Relaxed structures: Au4In5Sn3

The amount of Cd in Au4In5Sn3 was varied, by putting it in place of one In atom (site 1 of 5) in cells of 36 and 12 atoms. In each cell the atoms and the lattice relaxed.

Au4In5Sn3 (R3m), relaxed in PBEsol:
{"group": "R3m", "cell": {"a": 4.652, "c": 45.803}, "sites": [["Au", "3a", 0, 0, 0.0001], ["Au", "3a", 0, 0, 0.2495], ["Au", "3a", 0, 0, 0.5], ["Au", "3a", 0, 0, 0.7504], ["In", "3a", 0, 0, 0.0624], ["In", "3a", 0, 0, 0.1869], ["In", "3a", 0, 0, 0.3114], ["In", "3a", 0, 0, 0.8132], ["In", "3a", 0, 0, 0.9382], ["Sn", "3a", 0, 0, 0.4381], ["Sn", "3a", 0, 0, 0.5622], ["Sn", "3a", 0, 0, 0.6874]]}

Au4In5Sn3 (R3m), relaxed in HSE06:
{"group": "R3m", "cell": {"a": 4.687, "c": 46.044}, "sites": [["Au", "3a", 0, 0, 0.0002], ["Au", "3a", 0, 0, 0.2495], ["Au", "3a", 0, 0, 0.5], ["Au", "3a", 0, 0, 0.7503], ["In", "3a", 0, 0, 0.0625], ["In", "3a", 0, 0, 0.187], ["In", "3a", 0, 0, 0.3115], ["In", "3a", 0, 0, 0.8132], ["In", "3a", 0, 0, 0.9381], ["Sn", "3a", 0, 0, 0.4381], ["Sn", "3a", 0, 0, 0.5622], ["Sn", "3a", 0, 0, 0.6874]]}

Cd substituting for In (site 1 of 5) in Au4In5Sn3 (R3m), 6.67% Cd, relaxed in r2SCAN:
36
Lattice="-6.9869 4.0487 -0.029 6.9741 4.0265 0.0579 -2.4188 -1.3965 -15.4312" pbc="T T T"
Au -4.756 2.642 -15.416
Sn -0.102 -0.049 -14.443
Sn -2.416 3.993 -14.449
Sn 2.227 3.97 -14.414
In -4.746 2.648 -12.547
In -0.089 2.644 -12.527
In 4.566 2.635 -12.498
Au -0.087 -0.045 -11.534
Au -2.416 3.994 -11.549
Au 2.238 3.981 -11.505
Sn -2.409 1.311 -10.561
Sn -4.736 5.341 -10.561
Sn -0.088 5.337 -10.535
In -0.044 -0.025 -8.634
In -2.38 4.014 -8.641
In 2.276 4.009 -8.605
Au -2.368 1.333 -7.693
Au -4.696 5.365 -7.693
Au -0.058 5.355 -7.672
In -4.712 2.668 -6.787
In -0.033 2.663 -6.753
In 4.61 2.673 -6.724
Sn -2.347 1.38 -4.825
Sn -4.645 5.36 -4.825
Sn -0.062 5.353 -4.8
Au -4.699 2.675 -3.919
Au 0.01 2.667 -3.881
Au 4.635 2.709 -3.852
In -6.998 4.04 -2.879
Cd -2.344 4.035 -2.854
In 2.308 4.028 -2.822
In -4.632 2.714 -1.07
In -0.039 2.706 -1.035
In -2.343 6.696 -1.035
Au -0.003 0 -0.009
Au 2.319 4.032 0.02

Cd substituting for In (site 1 of 5) in Au4In5Sn3 (R3m), 6.67% Cd, relaxed in PBEsol:
36
Lattice="-6.9591 4.0302 -0.0242 6.9484 4.0116 0.0485 -2.395 -1.3827 -15.3008" pbc="T T T"
Au -4.72 2.64 -15.286
Sn -0.084 -0.039 -14.328
Sn -2.39 3.986 -14.333
Sn 2.237 3.965 -14.304
In -4.711 2.645 -12.436
In -0.072 2.641 -12.419
In 4.564 2.635 -12.394
Au -2.39 3.986 -11.452
Au -0.071 -0.037 -11.439
Au 2.245 3.975 -11.415
Sn -2.385 1.312 -10.481
Sn -4.703 5.326 -10.481
Sn -0.072 5.324 -10.458
In -0.038 -0.022 -8.555
In -2.363 4.001 -8.561
In 2.274 3.996 -8.531
Au -2.354 1.329 -7.629
Au -4.672 5.344 -7.629
Au -0.051 5.336 -7.608
In -4.687 2.659 -6.738
In -0.028 2.655 -6.708
In 4.597 2.666 -6.684
Sn -2.337 1.375 -4.775
Sn -4.625 5.337 -4.775
Sn -0.062 5.33 -4.751
Au -4.679 2.664 -3.885
Au 0.008 2.656 -3.852
Au 4.617 2.697 -3.828
In -6.97 4.022 -2.858
Cd -2.335 4.017 -2.836
In 2.299 4.012 -2.809
In -4.611 2.703 -1.052
In -0.036 2.696 -1.023
In -2.33 6.669 -1.023
Au 0 0.001 -0.008
Au 2.313 4.018 0.016

Cd substituting for In (site 1 of 5) in Au4In5Sn3 (R3m), 6.67% Cd, relaxed in HSE06:
36
Lattice="-7.0004 4.0555 -0.0297 6.9885 4.0348 0.0594 -2.4261 -1.4007 -15.4391" pbc="T T T"
Au -4.767 2.646 -15.418
Sn -0.104 -0.05 -14.451
Sn -2.422 4 -14.457
Sn 2.23 3.977 -14.422
In -0.091 2.647 -12.529
In -4.758 2.651 -12.549
In -2.428 6.695 -12.529
Au -2.422 4 -11.557
Au -0.089 -0.046 -11.542
Au 2.241 3.987 -11.513
Sn -2.415 1.313 -10.567
Sn -4.745 5.35 -10.567
Sn -0.089 5.347 -10.541
In -0.045 -0.027 -8.641
In -2.386 4.021 -8.645
In 2.28 4.016 -8.611
Au -2.374 1.334 -7.697
Au -4.707 5.374 -7.697
Au -0.058 5.365 -7.675
In -4.722 2.672 -6.793
In -0.035 2.668 -6.758
In 4.618 2.678 -6.728
Sn -2.353 1.38 -4.827
Sn -4.656 5.369 -4.827
Sn -0.063 5.362 -4.802
Au -4.711 2.678 -3.924
Au 0.011 2.671 -3.884
Au 4.644 2.716 -3.855
In -7.012 4.047 -2.883
Cd -2.35 4.041 -2.86
In 2.312 4.036 -2.824
In -4.641 2.718 -1.066
In -0.037 2.711 -1.031
In -2.346 6.71 -1.031
Au -0.002 0 -0.004
Au 2.324 4.04 0.026

Cd substituting for In (site 1 of 5) in Au4In5Sn3 (R3m), 20% Cd, relaxed in r2SCAN:
12
Lattice="2.326 4.0287 0 -2.326 4.0287 0 0 -2.6858 15.3572" pbc="T T T"
Au 0 0 0.002
Sn 0 5.372 0.939
In 0 0 2.863
Au 0 5.372 3.857
Sn 0 2.686 4.84
In 0 5.372 6.754
Au 0 2.686 7.721
In 0 0 8.626
Sn 0 2.686 10.613
Au 0 0 11.455
Cd 0 5.372 12.518
In 0 0 14.276

Cd substituting for In (site 1 of 5) in Au4In5Sn3 (R3m), 20% Cd, relaxed in PBEsol:
12
Lattice="2.3124 4.0051 0 -2.3124 4.0051 0 0 -2.6701 15.2708" pbc="T T T"
Au 0 0 0
Sn 0 5.34 0.936
In 0 0 2.844
Au 0 5.34 3.833
Sn 0 2.67 4.812
In 0 5.34 6.714
Au 0 2.67 7.68
In 0 0 8.574
Sn 0 2.67 10.562
Au 0 0 11.392
Cd 0 5.34 12.45
In 0 0 14.193

Cd substituting for In (site 1 of 5) in Au4In5Sn3 (R3m), 20% Cd, relaxed in HSE06:
12
Lattice="2.3294 4.0346 0 -2.3294 4.0346 0 0 -2.6897 15.3813" pbc="T T T"
Au 0 0 0.008
Sn 0 5.379 0.942
In 0 0 2.87
Au 0 5.379 3.862
Sn 0 2.69 4.847
In 0 5.379 6.761
Au 0 2.69 7.732
In 0 0 8.64
Sn 0 2.69 10.627
Au 0 0 11.47
Cd 0 5.379 12.534
In 0 0 14.304
